Relaxed structures: Ta2C

A uniaxial stress strained Ta2C along [0001]. Positive strain is tensile. The atoms and the rest of the lattice relaxed, so that the only stress is the imposed one.

Ta2C (P-3m1), +1% uniaxial strain along [0001], relaxed in PBEsol (our DFT code):
{"group": "P-3m1", "cell": {"a": 3.089, "c": 4.97}, "sites": [["C", "1a", 0, 0, 0], ["Ta", "2d", "1/3", "2/3", 0.2524]]}

Ta2C (P-3m1), +1% uniaxial strain along [0001], relaxed in PBE (VASP):
{"group": "P-3m1", "cell": {"a": 3.117, "c": 5.012}, "sites": [["C", "1a", 0, 0, 0], ["Ta", "2d", "1/3", "2/3", 0.2523]]}

Ta2C (P-3m1), +1% uniaxial strain along [0001], relaxed in r2SCAN (our DFT code):
{"group": "P-3m1", "cell": {"a": 3.104, "c": 4.992}, "sites": [["C", "1a", 0, 0, 0], ["Ta", "2d", "1/3", "2/3", 0.2528]]}

Ta2C (P-3m1), +2% uniaxial strain along [0001], relaxed in PBEsol (our DFT code):
{"group": "P-3m1", "cell": {"a": 3.082, "c": 5.019}, "sites": [["C", "1a", 0, 0, 0], ["Ta", "2d", "1/3", "2/3", 0.2518]]}

Ta2C (P-3m1), +2% uniaxial strain along [0001], relaxed in PBE (VASP):
{"group": "P-3m1", "cell": {"a": 3.11, "c": 5.062}, "sites": [["C", "1a", 0, 0, 0], ["Ta", "2d", "1/3", "2/3", 0.2518]]}

Ta2C (P-3m1), +2% uniaxial strain along [0001], relaxed in r2SCAN (our DFT code):
{"group": "P-3m1", "cell": {"a": 3.098, "c": 5.041}, "sites": [["C", "1a", 0, 0, 0], ["Ta", "2d", "1/3", "2/3", 0.2522]]}

Ta2C (P-3m1), +3% uniaxial strain along [0001], relaxed in PBEsol (our DFT code):
{"group": "P-3m1", "cell": {"a": 3.076, "c": 5.068}, "sites": [["C", "1a", 0, 0, 0], ["Ta", "2d", "1/3", "2/3", 0.2512]]}

Ta2C (P-3m1), +3% uniaxial strain along [0001], relaxed in PBE (VASP):
{"group": "P-3m1", "cell": {"a": 3.104, "c": 5.111}, "sites": [["C", "1a", 0, 0, 0], ["Ta", "2d", "1/3", "2/3", 0.2511]]}

Ta2C (P-3m1), +3% uniaxial strain along [0001], relaxed in r2SCAN (our DFT code):
{"group": "P-3m1", "cell": {"a": 3.092, "c": 5.09}, "sites": [["C", "1a", 0, 0, 0], ["Ta", "2d", "1/3", "2/3", 0.2516]]}

Ta2C (P-3m1), +3% uniaxial strain along [0001], other dimensions held, relaxed in PBEsol (our DFT code):
{"group": "P-3m1", "cell": {"a": 3.095, "c": 5.068}, "sites": [["C", "1a", 0, 0, 0], ["Ta", "2d", "1/3", "2/3", 0.2505]]}

Ta2C (P-3m1), +3% uniaxial strain along [0001], other dimensions held, relaxed in PBE (VASP):
{"group": "P-3m1", "cell": {"a": 3.124, "c": 5.111}, "sites": [["C", "1a", 0, 0, 0], ["Ta", "2d", "1/3", "2/3", 0.2505]]}

Ta2C (P-3m1), +3% uniaxial strain along [0001], other dimensions held, relaxed in r2SCAN (our DFT code):
{"group": "P-3m1", "cell": {"a": 3.111, "c": 5.09}, "sites": [["C", "1a", 0, 0, 0], ["Ta", "2d", "1/3", "2/3", 0.251]]}
